Relaxed structures from a DFT study of B on N's site in Ta3N5 (Cmcm)

They can include metastable forms and reference structures, such as a clean host or a free molecule. Learned potentials proposed many of the starting structures, and made any amorphous part.

A periodic cell (BN99Ta60, charge +2), relaxed in r2SCAN:
160
Lattice="5.8084 -5.1308 10.2984 5.8084 -5.1308 -10.2984 13.553 5.1308 0" pbc="T T T"
Ta 15.456 -1.335 -9.702
N 13.54 -1.972 -9.549
N 5.838 -4.63 -9.079
Ta 9.679 -3.114 -7.724
Ta 13.535 -3.091 -7.724
N 11.614 -2.42 -7.724
N 15.459 -2.349 -7.725
N 5.837 -4.63 -6.369
N 9.684 -4.645 -6.373
N 13.561 -4.643 -6.383
N 15.463 0.502 -6.368
N 9.683 -1.978 -5.904
N 13.539 -1.972 -5.9
N 21.309 -1.972 -5.9
N 17.422 -1.889 -5.904
Ta 9.691 -6.492 -5.763
Ta 7.747 -1.389 -5.755
Ta 11.609 -1.373 -5.752
Ta 15.456 -1.336 -5.746
Ta 19.39 -1.337 -5.75
Ta 9.689 -3.76 -4.527
Ta 13.553 -3.761 -4.538
Ta 5.817 -3.744 -4.519
Ta 17.424 -3.734 -4.47
Ta 15.481 1.389 -4.522
N 3.873 -3.16 -4.375
N 7.755 -3.151 -4.373
N 11.62 -3.156 -4.376
N 19.357 -3.154 -4.405
N 15.487 -3.149 -4.402
N 13.539 1.981 -4.376
N 9.689 -5.614 -3.924
N 13.578 -5.618 -3.941
N 7.741 -0.479 -3.904
N 11.603 -0.473 -3.907
N 15.465 -0.466 -3.908
N 19.376 -0.468 -3.914
N 11.629 -7.828 -2.587
Ta 9.692 -7.151 -2.587
Ta 13.57 -7.149 -2.593
N 5.821 -2.697 -2.562
N 9.695 -2.701 -2.561
N 13.55 -2.697 -2.571
N 17.416 -2.729 -2.609
N 21.293 -2.692 -2.583
Ta 3.884 -2.02 -2.562
Ta 7.762 -2.018 -2.556
Ta 11.618 -1.998 -2.567
Ta 15.468 -2.009 -2.571
Ta 19.373 -2.009 -2.577
N 15.485 2.439 -2.566
Ta 13.566 3.122 -2.573
N 11.608 2.403 -2.541
N 9.7 -5.613 -1.237
N 13.549 -5.61 -1.245
N 17.413 -5.605 -1.243
N 21.274 -5.597 -1.242
N 3.882 -0.483 -1.225
N 7.771 -0.487 -1.208
N 11.618 -0.474 -1.17
N 15.479 -0.486 -1.214
N 19.367 -0.479 -1.231
N 9.681 -8.29 -0.773
N 13.563 -8.282 -0.776
N 3.878 -3.168 -0.76
N 15.479 -3.153 -0.753
N 19.347 -3.15 -0.773
N 7.766 -3.16 -0.738
N 11.624 -3.126 -0.728
Ta 11.615 1.399 -0.682
N 9.678 1.982 -0.747
N 13.549 1.977 -0.744
Ta 11.625 -8.874 -0.631
Ta 5.819 -3.758 -0.618
Ta 9.696 -3.782 -0.618
Ta 13.548 -3.781 -0.621
Ta 17.416 -3.76 -0.608
Ta 21.289 -3.742 -0.628
Ta 7.743 1.371 -0.612
Ta 15.493 1.374 -0.612
Ta 9.682 -6.52 0.611
Ta 13.556 -6.52 0.606
Ta 17.418 -6.503 0.603
Ta 3.884 -1.361 0.614
Ta 7.753 -1.367 0.627
Ta 15.486 -1.365 0.623
Ta 19.357 -1.365 0.611
Ta 13.584 3.794 0.601
Ta 11.621 -1.42 0.658
N 15.501 3.159 0.75
N 11.621 -7.104 0.752
N 15.492 -7.109 0.754
N 5.817 -1.963 0.767
N 17.421 -1.968 0.766
N 21.295 -1.969 0.75
N 11.614 3.242 0.753
N 9.709 -1.971 0.86
N 13.535 -1.971 0.858
N 9.68 -4.672 1.214
N 13.566 -4.67 1.21
N 17.439 -4.651 1.218
N 5.793 -4.649 1.222
N 21.27 -4.629 1.219
N 3.876 0.486 1.223
N 7.751 0.488 1.233
N 15.473 0.486 1.232
N 11.616 0.57 1.316
Ta 11.624 -8.235 2.574
N 9.684 -7.558 2.574
N 13.558 -7.549 2.575
Ta 9.561 -3.177 2.575
Ta 13.681 -3.176 2.574
Ta 5.768 -3.131 2.574
Ta 17.47 -3.128 2.574
Ta 21.299 -3.103 2.574
N 7.716 -2.487 2.575
N 15.526 -2.484 2.575
N 3.862 -2.427 2.575
N 19.372 -2.413 2.575
B 11.615 -0.11 2.575
Ta 15.49 2.037 2.574
Ta 11.609 2.293 2.573
N 13.576 2.779 2.575
N 11.611 0.57 3.834
N 9.682 -4.673 3.935
N 13.565 -4.67 3.939
N 17.442 -4.652 3.931
N 5.794 -4.649 3.927
N 15.473 0.486 3.916
N 9.707 -1.972 4.291
N 13.535 -1.971 4.291
N 11.62 -7.105 4.398
N 5.816 -1.963 4.382
N 17.421 -1.967 4.383
N 21.294 -1.969 4.399
Ta 9.681 -6.52 4.539
Ta 7.752 -1.367 4.522
Ta 11.62 -1.421 4.49
Ta 15.485 -1.365 4.526
Ta 19.356 -1.365 4.539
Ta 5.82 -3.758 5.766
Ta 9.697 -3.782 5.767
Ta 13.549 -3.782 5.768
Ta 17.417 -3.76 5.755
Ta 15.494 1.374 5.76
N 3.878 -3.168 5.909
N 7.766 -3.159 5.888
N 15.48 -3.153 5.901
N 11.625 -3.128 5.878
N 11.617 -0.475 6.319
N 9.699 -5.613 6.386
N 15.479 -0.486 6.363
N 19.367 -0.478 6.38
N 9.695 -2.701 7.71
N 13.55 -2.698 7.719
Ta 11.618 -1.999 7.715
Ta 15.467 -2.009 7.719
N 19.378 -0.468 9.063
N 11.62 -3.156 9.525
Ta 9.689 -3.76 9.676

A periodic cell (BN99Ta60, charge +4), relaxed in r2SCAN:
160
Lattice="5.8084 -5.1308 10.2984 5.8084 -5.1308 -10.2984 13.553 5.1308 0" pbc="T T T"
Ta 15.492 -1.371 -9.677
N 13.563 -1.988 -9.54
N 5.813 -4.671 -9.075
Ta 9.692 -3.12 -7.725
Ta 13.564 -3.119 -7.736
N 11.625 -2.439 -7.727
N 15.496 -2.423 -7.724
N 5.815 -4.656 -6.37
N 9.672 -4.66 -6.381
N 13.558 -4.664 -6.385
N 15.49 0.479 -6.373
N 9.692 -1.986 -5.916
N 13.557 -1.987 -5.916
N 17.429 -1.981 -5.898
N 21.302 -1.986 -5.904
Ta 9.681 -6.51 -5.773
Ta 7.753 -1.412 -5.783
Ta 11.626 -1.371 -5.785
Ta 15.489 -1.368 -5.774
Ta 19.372 -1.375 -5.764
Ta 9.686 -3.77 -4.563
Ta 13.565 -3.757 -4.568
Ta 5.811 -3.769 -4.53
Ta 17.432 -3.697 -4.521
Ta 15.481 1.367 -4.528
N 3.875 -3.155 -4.392
N 7.753 -3.152 -4.396
N 11.624 -3.166 -4.389
N 15.485 -3.152 -4.38
N 19.374 -3.152 -4.376
N 13.541 1.969 -4.396
N 9.703 -5.611 -3.921
N 13.584 -5.617 -3.94
N 7.712 -0.493 -3.921
N 11.598 -0.481 -3.933
N 15.488 -0.485 -3.919
N 19.375 -0.481 -3.921
N 11.638 -7.816 -2.572
Ta 9.691 -7.131 -2.606
Ta 13.583 -7.132 -2.607
N 5.815 -2.71 -2.567
N 9.675 -2.73 -2.571
N 13.56 -2.727 -2.569
N 17.428 -2.691 -2.564
N 21.314 -2.702 -2.572
Ta 3.869 -2.034 -2.567
Ta 7.718 -2.018 -2.576
Ta 11.617 -2.012 -2.622
Ta 15.514 -1.999 -2.578
Ta 19.385 -2.007 -2.568
N 11.602 2.419 -2.58
N 15.488 2.42 -2.578
Ta 13.554 3.102 -2.581
N 9.591 -5.601 -1.191
N 13.655 -5.602 -1.197
N 17.437 -5.624 -1.219
N 21.306 -5.615 -1.238
N 3.864 -0.488 -1.232
N 7.776 -0.505 -1.216
N 11.616 -0.47 -1.244
N 15.473 -0.499 -1.21
N 19.362 -0.484 -1.221
N 3.873 -3.161 -0.761
N 19.367 -3.164 -0.756
N 11.619 -3.121 -0.825
N 9.676 1.979 -0.764
N 13.554 1.961 -0.771
N 9.689 -8.257 -0.739
N 13.562 -8.256 -0.739
Ta 9.688 -3.72 -0.733
Ta 13.554 -3.717 -0.736
N 7.759 -3.18 -0.734
N 15.48 -3.184 -0.735
Ta 11.624 -8.916 -0.622
Ta 5.802 -3.767 -0.61
Ta 17.433 -3.769 -0.613
Ta 21.282 -3.779 -0.63
Ta 7.76 1.358 -0.613
Ta 11.616 1.406 -0.616
Ta 15.484 1.367 -0.614
Ta 11.617 -1.344 0.514
Ta 9.693 -6.616 0.565
Ta 13.544 -6.613 0.564
Ta 17.438 -6.506 0.628
Ta 3.877 -1.377 0.621
Ta 7.761 -1.382 0.615
Ta 15.475 -1.375 0.617
Ta 19.351 -1.372 0.619
Ta 13.561 3.748 0.619
N 11.623 -7.185 0.75
N 15.488 -7.068 0.78
N 5.819 -1.973 0.768
N 9.717 -2.024 0.82
N 13.519 -2.023 0.816
N 17.414 -1.977 0.766
N 21.305 -1.935 0.777
N 11.619 3.134 0.751
N 15.493 3.142 0.755
N 5.774 -4.655 1.228
N 10.278 -4.669 1.222
N 12.962 -4.669 1.22
N 17.46 -4.656 1.223
N 21.304 -4.642 1.213
N 3.878 0.485 1.215
N 7.764 0.463 1.227
N 11.613 0.458 1.232
N 15.47 0.466 1.23
B 11.619 -4.324 1.437
Ta 11.619 -8.271 2.582
N 9.688 -7.562 2.571
N 13.555 -7.56 2.571
Ta 5.755 -3.139 2.574
Ta 9.568 -3.135 2.637
Ta 13.67 -3.134 2.636
Ta 17.476 -3.135 2.572
Ta 21.299 -3.122 2.583
N 7.719 -2.53 2.573
N 15.516 -2.531 2.571
N 3.858 -2.423 2.577
N 19.376 -2.43 2.576
Ta 11.617 2.007 2.574
Ta 15.472 2.008 2.572
N 13.552 2.699 2.576
N 9.603 -4.669 3.915
N 13.638 -4.669 3.915
N 17.451 -4.651 3.926
N 5.79 -4.648 3.937
N 11.62 0.498 3.943
N 15.495 0.476 3.922
N 9.766 -1.937 4.22
N 13.468 -1.939 4.22
N 11.62 -7.103 4.381
N 5.824 -1.955 4.378
N 17.411 -1.955 4.377
N 21.293 -1.982 4.392
Ta 9.674 -6.542 4.526
Ta 7.735 -1.374 4.53
Ta 15.496 -1.361 4.536
Ta 19.359 -1.368 4.539
Ta 11.618 -1.292 4.662
Ta 5.827 -3.767 5.776
Ta 9.702 -3.807 5.782
Ta 13.539 -3.803 5.782
Ta 17.411 -3.756 5.763
Ta 15.495 1.375 5.768
N 3.888 -3.161 5.915
N 11.618 -3.15 5.91
N 15.458 -3.153 5.878
N 7.78 -3.146 5.885
N 9.712 -5.622 6.375
N 11.617 -0.453 6.414
N 15.453 -0.493 6.357
N 19.383 -0.483 6.379
N 9.687 -2.723 7.723
N 13.549 -2.731 7.721
Ta 15.478 -2.023 7.716
Ta 11.623 -2.033 7.763
N 19.363 -0.495 9.068
N 11.622 -3.17 9.548
Ta 9.703 -3.785 9.676

A periodic cell (BN99Ta60, charge -1, atomic moments summing to 0.6 μB), relaxed in r2SCAN:
160
Lattice="5.8084 -5.1308 10.2984 5.8084 -5.1308 -10.2984 13.553 5.1308 0" pbc="T T T"
Ta 15.493 -1.372 -9.678
N 13.554 -1.959 -9.536
N 5.799 -4.646 -9.072
Ta 9.674 -3.108 -7.724
Ta 13.548 -3.109 -7.725
N 11.615 -2.427 -7.724
N 15.491 -2.439 -7.724
N 5.8 -4.647 -6.377
N 9.677 -4.643 -6.375
N 13.548 -4.636 -6.372
N 15.492 0.481 -6.378
N 9.679 -1.966 -5.911
N 13.554 -1.96 -5.912
N 17.424 -1.98 -5.913
N 21.288 -1.964 -5.91
Ta 9.669 -6.493 -5.76
Ta 7.745 -1.359 -5.764
Ta 11.616 -1.363 -5.77
Ta 15.491 -1.372 -5.769
Ta 19.354 -1.369 -5.768
Ta 5.807 -3.759 -4.534
Ta 9.68 -3.755 -4.531
Ta 13.553 -3.757 -4.528
Ta 17.428 -3.779 -4.535
Ta 15.492 1.367 -4.534
N 3.872 -3.16 -4.389
N 7.742 -3.16 -4.389
N 11.616 -3.157 -4.392
N 15.493 -3.164 -4.39
N 19.36 -3.162 -4.389
N 13.562 1.968 -4.382
N 9.674 -5.606 -3.922
N 13.525 -5.601 -3.915
N 7.743 -0.481 -3.923
N 11.625 -0.483 -3.933
N 15.497 -0.485 -3.929
N 19.359 -0.481 -3.927
N 11.611 -7.83 -2.57
Ta 9.681 -7.144 -2.571
Ta 13.548 -7.143 -2.571
N 5.802 -2.699 -2.581
N 9.676 -2.693 -2.577
N 13.559 -2.692 -2.575
N 17.433 -2.702 -2.578
N 21.299 -2.697 -2.572
Ta 3.872 -2.013 -2.578
Ta 7.74 -2.012 -2.578
Ta 11.622 -2.018 -2.575
Ta 15.503 -2.018 -2.577
Ta 19.366 -2.017 -2.577
N 11.625 2.428 -2.572
N 15.49 2.434 -2.578
Ta 13.557 3.113 -2.572
N 9.685 -5.612 -1.229
N 13.55 -5.612 -1.227
N 17.434 -5.614 -1.217
N 21.307 -5.615 -1.221
N 3.867 -0.475 -1.228
N 7.716 -0.47 -1.235
N 11.619 -0.487 -1.249
N 15.517 -0.473 -1.237
N 19.359 -0.48 -1.228
N 9.68 -8.291 -0.761
N 13.55 -8.291 -0.76
N 3.865 -3.155 -0.767
N 7.729 -3.16 -0.776
N 11.616 -3.177 -0.769
N 15.503 -3.161 -0.775
N 19.37 -3.162 -0.768
N 9.684 1.966 -0.76
N 13.551 1.968 -0.76
Ta 11.615 -8.89 -0.616
Ta 5.801 -3.754 -0.62
Ta 9.667 -3.752 -0.623
Ta 13.564 -3.755 -0.62
Ta 17.433 -3.759 -0.618
Ta 21.3 -3.763 -0.617
Ta 7.743 1.374 -0.623
Ta 11.618 1.351 -0.615
Ta 15.488 1.372 -0.625
Ta 9.678 -6.492 0.612
Ta 13.555 -6.49 0.616
Ta 17.426 -6.493 0.622
Ta 3.861 -1.362 0.611
Ta 7.729 -1.359 0.617
Ta 11.616 -1.409 0.617
Ta 15.502 -1.36 0.615
Ta 19.368 -1.362 0.611
Ta 13.546 3.761 0.619
N 5.783 -1.978 0.743
N 9.64 -1.961 0.711
N 13.591 -1.96 0.713
N 17.449 -1.978 0.744
N 11.616 -7.095 0.762
N 15.488 -7.098 0.76
N 21.301 -1.975 0.759
N 11.616 3.15 0.764
N 15.48 3.167 0.76
N 5.808 -4.642 1.227
N 9.63 -4.648 1.215
N 13.597 -4.646 1.217
N 17.42 -4.642 1.232
N 21.301 -4.65 1.228
N 3.867 0.488 1.225
N 7.739 0.495 1.221
N 11.615 0.46 1.219
N 15.49 0.493 1.221
Ta 11.611 -8.238 2.574
N 9.679 -7.558 2.574
N 13.551 -7.559 2.574
Ta 5.775 -3.102 2.574
Ta 9.579 -3.124 2.574
Ta 13.642 -3.117 2.574
Ta 17.449 -3.1 2.574
Ta 21.302 -3.113 2.574
B 11.611 -2.524 2.574
N 3.857 -2.418 2.574
N 19.371 -2.421 2.574
N 7.677 -2.333 2.573
N 15.55 -2.331 2.574
Ta 11.61 1.99 2.574
Ta 15.475 2.021 2.574
N 13.544 2.693 2.574
N 5.809 -4.643 3.921
N 9.637 -4.647 3.933
N 13.591 -4.646 3.931
N 17.422 -4.642 3.917
N 11.615 0.46 3.93
N 15.49 0.493 3.927
N 11.615 -7.096 4.387
N 5.782 -1.977 4.404
N 9.639 -1.961 4.436
N 13.589 -1.961 4.435
N 17.447 -1.977 4.404
N 21.3 -1.974 4.389
Ta 9.677 -6.492 4.537
Ta 7.728 -1.358 4.532
Ta 11.613 -1.409 4.535
Ta 15.5 -1.36 4.534
Ta 19.367 -1.362 4.538
Ta 5.801 -3.755 5.768
Ta 9.667 -3.751 5.771
Ta 13.566 -3.753 5.768
Ta 17.434 -3.759 5.766
Ta 15.489 1.371 5.772
N 3.865 -3.154 5.916
N 7.73 -3.16 5.924
N 11.617 -3.174 5.919
N 15.503 -3.162 5.924
N 9.681 -5.611 6.378
N 11.619 -0.486 6.4
N 15.517 -0.474 6.386
N 19.358 -0.48 6.377
N 9.676 -2.693 7.726
N 13.559 -2.691 7.724
Ta 11.622 -2.018 7.726
Ta 15.503 -2.018 7.727
N 19.36 -0.481 9.075
N 11.615 -3.157 9.541
Ta 9.679 -3.755 9.679

A periodic cell (BN99Ta60, charge +1, atomic moments summing to 0.7 μB), relaxed in r2SCAN:
160
Lattice="5.8084 -5.1308 10.2984 5.8084 -5.1308 -10.2984 13.553 5.1308 0" pbc="T T T"
Ta 15.488 -1.365 -9.677
N 13.557 -1.971 -9.532
N 5.814 -4.671 -9.075
Ta 9.681 -3.112 -7.725
Ta 13.562 -3.113 -7.732
N 11.619 -2.442 -7.724
N 15.496 -2.417 -7.723
N 5.815 -4.655 -6.37
N 9.671 -4.657 -6.386
N 13.569 -4.658 -6.387
N 15.485 0.488 -6.373
N 9.679 -1.971 -5.922
N 13.552 -1.97 -5.921
N 17.425 -1.956 -5.902
N 21.301 -1.976 -5.91
Ta 9.685 -6.515 -5.786
Ta 7.738 -1.364 -5.781
Ta 11.617 -1.36 -5.788
Ta 15.486 -1.364 -5.767
Ta 19.364 -1.376 -5.76
Ta 9.678 -3.769 -4.563
Ta 13.559 -3.779 -4.564
Ta 5.82 -3.762 -4.531
Ta 17.419 -3.721 -4.518
Ta 15.494 1.374 -4.531
N 3.882 -3.156 -4.386
N 7.752 -3.155 -4.393
N 11.618 -3.163 -4.398
N 19.363 -3.15 -4.375
N 15.478 -3.148 -4.384
N 13.552 1.97 -4.398
N 9.703 -5.615 -3.932
N 13.554 -5.622 -3.946
N 7.762 -0.487 -3.918
N 11.612 -0.475 -3.944
N 15.487 -0.477 -3.914
N 19.375 -0.48 -3.917
N 11.628 -7.822 -2.576
Ta 9.677 -7.139 -2.609
Ta 13.579 -7.131 -2.618
N 5.825 -2.701 -2.558
N 9.676 -2.734 -2.57
N 13.557 -2.726 -2.568
N 21.299 -2.703 -2.57
Ta 3.874 -2.029 -2.572
Ta 7.739 -2.003 -2.564
Ta 11.62 -2.012 -2.623
Ta 15.497 -1.992 -2.561
Ta 19.369 -2.007 -2.565
N 11.61 2.439 -2.588
N 15.495 2.421 -2.574
Ta 13.559 3.104 -2.585
N 17.414 -2.679 -2.548
N 11.61 -0.446 -1.275
N 9.553 -5.615 -1.221
N 13.685 -5.612 -1.224
N 17.434 -5.608 -1.2
N 21.298 -5.604 -1.234
N 3.877 -0.489 -1.228
N 7.786 -0.506 -1.202
N 15.452 -0.503 -1.195
N 19.359 -0.48 -1.216
N 3.877 -3.166 -0.754
N 11.617 -3.118 -0.844
N 9.677 1.988 -0.76
N 13.559 1.966 -0.77
N 9.681 -8.271 -0.749
N 13.559 -8.272 -0.747
Ta 9.69 -3.746 -0.708
Ta 13.544 -3.745 -0.708
N 7.773 -3.171 -0.712
N 15.46 -3.171 -0.711
N 19.352 -3.156 -0.744
Ta 11.623 -8.914 -0.629
Ta 5.813 -3.764 -0.607
Ta 17.415 -3.758 -0.598
Ta 21.273 -3.769 -0.624
Ta 7.761 1.347 -0.612
Ta 11.615 1.409 -0.621
Ta 15.488 1.351 -0.608
Ta 11.615 -1.331 0.507
Ta 9.693 -6.608 0.564
Ta 13.54 -6.607 0.56
Ta 17.432 -6.492 0.632
Ta 3.883 -1.379 0.632
Ta 19.346 -1.367 0.638
Ta 13.562 3.75 0.62
N 11.619 -7.195 0.738
Ta 7.781 -1.405 0.686
Ta 15.448 -1.397 0.687
N 15.488 -7.071 0.776
N 5.831 -1.961 0.766
N 9.752 -2.017 0.824
N 13.479 -2.01 0.823
N 17.399 -1.957 0.771
N 21.297 -1.933 0.777
N 11.618 3.166 0.752
N 15.499 3.152 0.761
N 10.278 -4.712 1.158
N 12.966 -4.708 1.158
N 5.809 -4.645 1.232
N 17.415 -4.642 1.238
N 21.287 -4.635 1.218
N 3.875 0.486 1.217
N 7.775 0.471 1.232
N 11.613 0.493 1.212
N 15.469 0.473 1.237
B 11.618 -4.317 1.48
Ta 11.613 -8.268 2.583
N 9.685 -7.557 2.564
N 13.547 -7.555 2.563
Ta 5.849 -3.112 2.578
Ta 17.372 -3.101 2.58
Ta 21.28 -3.103 2.585
Ta 9.985 -3.048 2.64
Ta 13.257 -3.046 2.64
N 7.785 -2.462 2.579
N 15.441 -2.464 2.58
N 3.882 -2.421 2.574
N 19.352 -2.419 2.576
Ta 11.618 2.01 2.576
Ta 15.492 2.019 2.575
N 13.554 2.7 2.575
N 5.818 -4.646 3.927
N 9.755 -4.643 3.916
N 13.483 -4.641 3.919
N 17.411 -4.641 3.919
N 11.613 0.507 3.948
N 15.483 0.481 3.92
N 9.737 -1.944 4.348
N 13.496 -1.942 4.349
N 11.62 -7.111 4.386
N 5.82 -1.968 4.388
N 17.412 -1.96 4.388
N 21.301 -1.964 4.387
Ta 9.689 -6.495 4.521
Ta 7.758 -1.399 4.469
Ta 15.469 -1.383 4.486
Ta 19.358 -1.368 4.521
Ta 11.616 -1.317 4.637
Ta 5.822 -3.766 5.769
Ta 9.702 -3.783 5.766
Ta 13.54 -3.777 5.767
Ta 17.416 -3.746 5.756
Ta 15.486 1.356 5.764
N 3.875 -3.168 5.907
N 7.77 -3.157 5.882
N 15.467 -3.156 5.886
N 11.618 -3.152 5.959
N 9.668 -5.618 6.376
N 15.468 -0.492 6.357
N 19.371 -0.483 6.373
N 11.613 -0.436 6.441
N 9.683 -2.708 7.733
N 13.555 -2.706 7.733
Ta 15.479 -2.011 7.707
Ta 11.625 -2.017 7.752
N 19.37 -0.496 9.065
N 11.625 -3.168 9.553
Ta 9.706 -3.78 9.671

A periodic cell (BN99Ta60, charge +3, atomic moments summing to 0.6 μB), relaxed in r2SCAN:
160
Lattice="5.8084 -5.1308 10.2984 5.8084 -5.1308 -10.2984 13.553 5.1308 0" pbc="T T T"
Ta 15.459 -1.336 -9.697
N 13.544 -1.978 -9.547
N 5.832 -4.63 -9.077
Ta 9.679 -3.114 -7.724
Ta 13.541 -3.096 -7.724
N 11.618 -2.423 -7.724
N 15.465 -2.351 -7.724
N 5.832 -4.631 -6.371
N 9.681 -4.645 -6.373
N 13.563 -4.65 -6.382
N 15.472 0.501 -6.369
N 9.686 -1.977 -5.907
N 13.544 -1.978 -5.901
N 21.309 -1.976 -5.9
N 17.424 -1.91 -5.899
Ta 9.691 -6.491 -5.762
Ta 7.748 -1.386 -5.761
Ta 11.611 -1.377 -5.761
Ta 15.458 -1.336 -5.751
Ta 19.393 -1.337 -5.752
Ta 9.685 -3.762 -4.53
Ta 13.558 -3.759 -4.539
Ta 5.816 -3.745 -4.521
Ta 17.428 -3.715 -4.478
Ta 15.485 1.388 -4.522
N 3.875 -3.157 -4.376
N 11.622 -3.157 -4.38
N 15.488 -3.15 -4.402
N 19.361 -3.153 -4.405
N 7.755 -3.149 -4.376
N 13.541 1.982 -4.375
N 9.689 -5.614 -3.925
N 13.584 -5.619 -3.94
N 7.742 -0.481 -3.904
N 11.603 -0.477 -3.91
N 15.467 -0.468 -3.91
N 19.378 -0.469 -3.917
N 11.631 -7.83 -2.587
Ta 9.694 -7.152 -2.586
Ta 13.571 -7.154 -2.586
N 5.823 -2.698 -2.562
N 9.697 -2.705 -2.564
N 13.551 -2.702 -2.574
N 17.418 -2.725 -2.611
N 21.296 -2.695 -2.584
Ta 3.886 -2.022 -2.562
Ta 7.763 -2.023 -2.563
Ta 11.619 -2.006 -2.594
Ta 15.469 -2.009 -2.577
Ta 19.378 -2.008 -2.579
N 15.488 2.436 -2.565
Ta 13.569 3.123 -2.57
N 11.61 2.406 -2.538
N 9.704 -5.613 -1.238
N 13.549 -5.612 -1.245
N 17.412 -5.607 -1.239
N 21.276 -5.599 -1.239
N 3.882 -0.483 -1.224
N 7.777 -0.489 -1.209
N 11.62 -0.46 -1.189
N 15.476 -0.486 -1.215
N 19.374 -0.478 -1.233
N 9.682 -8.287 -0.772
N 13.563 -8.28 -0.772
N 3.881 -3.166 -0.759
N 15.481 -3.155 -0.755
N 19.349 -3.149 -0.773
N 7.769 -3.16 -0.739
N 11.626 -3.115 -0.729
Ta 11.619 1.416 -0.671
N 9.68 1.981 -0.747
N 13.553 1.978 -0.744
Ta 11.623 -8.875 -0.628
Ta 5.819 -3.76 -0.621
Ta 9.691 -3.789 -0.623
Ta 13.559 -3.789 -0.625
Ta 17.422 -3.76 -0.611
Ta 21.292 -3.743 -0.628
Ta 7.748 1.372 -0.611
Ta 15.495 1.38 -0.613
Ta 9.684 -6.517 0.614
Ta 13.557 -6.517 0.613
Ta 17.421 -6.507 0.613
Ta 3.883 -1.36 0.613
Ta 7.748 -1.365 0.61
Ta 11.623 -1.418 0.573
Ta 15.496 -1.36 0.605
Ta 19.362 -1.366 0.607
Ta 13.585 3.794 0.604
N 11.616 3.221 0.75
N 11.623 -7.102 0.753
N 15.495 -7.107 0.757
N 5.82 -1.959 0.771
N 17.421 -1.966 0.768
N 21.297 -1.969 0.751
N 15.501 3.155 0.75
N 9.721 -1.972 0.878
N 13.528 -1.973 0.874
N 5.781 -4.651 1.218
N 9.677 -4.666 1.213
N 13.575 -4.664 1.21
N 17.458 -4.653 1.214
N 21.279 -4.63 1.22
N 3.872 0.486 1.224
N 7.754 0.481 1.233
N 15.476 0.481 1.231
N 11.619 0.549 1.324
Ta 11.624 -8.235 2.575
N 9.686 -7.553 2.575
N 13.559 -7.547 2.575
Ta 9.506 -3.164 2.575
Ta 13.741 -3.162 2.574
Ta 5.742 -3.145 2.574
Ta 17.499 -3.14 2.575
Ta 21.308 -3.103 2.575
N 7.696 -2.523 2.575
N 15.549 -2.518 2.575
N 3.855 -2.428 2.575
N 19.38 -2.413 2.575
B 11.619 -0.157 2.575
Ta 15.484 2.032 2.574
Ta 11.611 2.271 2.574
N 13.573 2.777 2.575
N 11.615 0.549 3.825
N 5.781 -4.651 3.931
N 9.68 -4.666 3.936
N 13.572 -4.664 3.94
N 17.459 -4.653 3.935
N 15.476 0.481 3.918
N 9.72 -1.973 4.273
N 13.527 -1.972 4.275
N 11.622 -7.103 4.396
N 5.819 -1.959 4.378
N 17.42 -1.966 4.382
N 21.297 -1.969 4.399
Ta 9.683 -6.517 4.537
Ta 7.746 -1.365 4.54
Ta 15.494 -1.36 4.545
Ta 19.361 -1.366 4.543
Ta 11.622 -1.419 4.576
Ta 5.819 -3.76 5.769
Ta 9.691 -3.789 5.771
Ta 13.56 -3.789 5.774
Ta 17.422 -3.76 5.76
Ta 15.496 1.38 5.762
N 3.881 -3.166 5.908
N 7.769 -3.16 5.889
N 15.482 -3.155 5.904
N 11.627 -3.115 5.879
N 11.62 -0.46 6.339
N 9.702 -5.613 6.388
N 15.475 -0.486 6.365
N 19.374 -0.478 6.383
N 9.697 -2.704 7.714
N 13.551 -2.701 7.723
Ta 11.619 -2.006 7.744
Ta 15.469 -2.009 7.726
N 19.379 -0.469 9.066
N 11.621 -3.157 9.53
Ta 9.685 -3.762 9.679
